Triclinic CuNi3V4O14 from first principles

CuNi3V4O14 was modelled from Cu2V2O7 (C2/c) by replacing 75% of the Cu by Ni in an ordered pattern.

We optimised the atoms and lattice with plane-wave r2SCAN in our DFT code. We then ran the hybrid HSE06 (VASP) on the result.

Computing times, on virtual CPUs of a shared AMD EPYC server
Method | k-points | One run
r2SCAN (our DFT code) | 4×4×3 | 2.1 min on 4 CPUs
HSE06 (VASP) | 3×3×2 | not given
PBEsol+DMFT (w2dynamics) | 6×6×4 | not given
One run is the wall time to compute the 22-atom cell from scratch, at fixed geometry with those k-points, plus any analysis of its bands, orbitals and charges, which differs between methods. DMFT's k-points and times are for primitive cells, which can have fewer atoms, and one run covers its bands and all the iterations of its loop.

Bulk CuNi3V4O14 was computed with parallel spins. At its relaxed geometry under PBEsol, the lower of two antiparallel starts ends within 15 meV per magnetic atom, so the true order is left open. That test may not hold for r2SCAN, which finds much larger moments.

The crystal is triclinic (P1). Its primitive cell in POSCAR format:
CuNi3V4O14
1.0
3.7667 -4.0022 -0.0316
3.803 4.0381 -0.0343
-3.5252 -0.0192 9.4939
O V Ni Cu
14 4 3 1
Direct
0.3792 0.6366 0.7582
0.6275 0.3664 0.2487
0.0259 0.216 0.6054
0.978 0.8015 0.3986
0.8062 0.9907 0.8974
0.1978 0.0105 0.1021
0.1305 0.3275 0.3665
0.8738 0.6825 0.6342
0.6728 0.8676 0.1315
0.3331 0.1373 0.8681
0.9827 0.4937 0.8711
0.016 0.506 0.1309
0.5025 0.0053 0.6252
0.4904 0.9768 0.3686
0.946 0.5032 0.2875
0.0553 0.5039 0.7148
0.4953 0.0482 0.2121
0.5076 0.9506 0.788
0.1009 0.249 0.9802
0.9014 0.7517 0.0186
0.2418 0.0956 0.4788
0.7352 0.8797 0.5133

At 0 K, PBEsol in our DFT code finds no imaginary vibration at the zone centre.

Method | Band gap (eV) | Formation energy (eV/atom) | Spin moment per atom (μB) | Volume per atom (Å³)
r2SCAN | 0.99 | −2.005 | 0.32 | 13.09
HSE06 | 3.06 | n/a | 0.32 | n/a

In r2SCAN the valence edge is mainly Ni d and O p; the conduction edge is mainly Cu d and V d. Local-orbital AM05 in the program SIESTA disagrees on the band gap, giving 0.00 eV. The hybrid HSE06 in our DFT code has no result, as its electronic state failed the program's own checks. The hybrid HSEsol in our DFT code has no result, as its electronic state failed the program's own checks. Dynamical mean-field theory (PBEsol+DMFT in w2dynamics; U = 9.4 eV and J = 0.98 eV on Cu d; U = 8.9 eV and J = 0.93 eV on Ni d; U = 5.8 eV and J = 0.64 eV on V d; a static U of 8 eV on O p) describes the paramagnet at 600 K. Such results depend on U and J, and a gap is typically 0.6 eV off. The paramagnet is an insulator, whose states are 62% V and Ni and Cu d just below the gap and 81% just above. It has a gap of about 2.6 eV and unscreened d moments of up to 1.8 μB.